InB3AsSb3 (P3m1)

This crystal was modelled from InGa3PSb3 (P3m1; itself made from GaSb by substitution) by replacing P by As, then replacing Ga by B.

How was it computed?
r2SCAN: meta-GGA DFT (our DFT code), gave the structure
PBEsol: plane-wave DFT (our DFT code), relaxed for itself

Computing times, on virtual CPUs of a shared AMD EPYC server
Method | k-points | One run
r2SCAN (our DFT code) | 11×11×3 | 72 s on 1 CPU
PBEsol (our DFT code) | 11×11×3 | 39 s on 1 CPU
r2SCAN+SOC (our DFT code) | 11×11×3 | 2.2 min on 1 CPU
TASK (VASP) | 11×11×3 | not given
HSE06 (our DFT code) | 10×10×3 | 2.5 min on 6 CPUs
One run is the wall time to compute the 8-atom cell from scratch, at fixed geometry with those k-points, plus any analysis of its bands, orbitals and charges, which differs between methods.

An atom moved by 1.3 Å as the cell relaxed, so its bonds may not be those that it was built with. The cell's proportions changed by 35% as it relaxed. A machine-learned potential finds that this structure, once disturbed, distorts and gains at least 18 meV per atom. The density of states is a broadened average over interpolated bands, and can be 20% or more from the value at the Fermi level itself.

Where are the atoms?
The crystal is trigonal (P3m1). Its primitive cell in POSCAR format:
InB3AsSb3
1.0
0 3.0323 1.7507
0 -3.0323 1.7507
15.8073 0 0
As B In Sb
1 3 1 3
Direct
0.3333 0.6667 0.1995
0.6667 0.3333 0.243
0.3333 0.6667 0.0698
0.3333 0.6667 0.4429
0.6667 0.3333 0.8137
0.6667 0.3333 0.388
0.6667 0.3333 0.0086
0.3333 0.6667 0.5843

What is known of its stability?
At 0 K, r2SCAN finds no imaginary vibration at the zone centre, though PBEsol finds almost no stiffness against one strain. In r2SCAN it is unstable against its elements.

What does the calculation predict?
Property | Method and value
Formation energy (eV/atom) | r2SCAN gives 0.275, PBEsol gives 0.314
Volume per atom (Å³) | r2SCAN gives 20.98, PBEsol gives 20.20
Density of states at E_F (states/eV per atom) | r2SCAN gives 0.25, PBEsol gives 0.26
Highest phonon at Γ (cm⁻¹) | r2SCAN gives 640, PBEsol gives 640

It has no band gap in r2SCAN, and the states at the Fermi level are mainly Sb p, B p and In p. It has none in HSE06 either.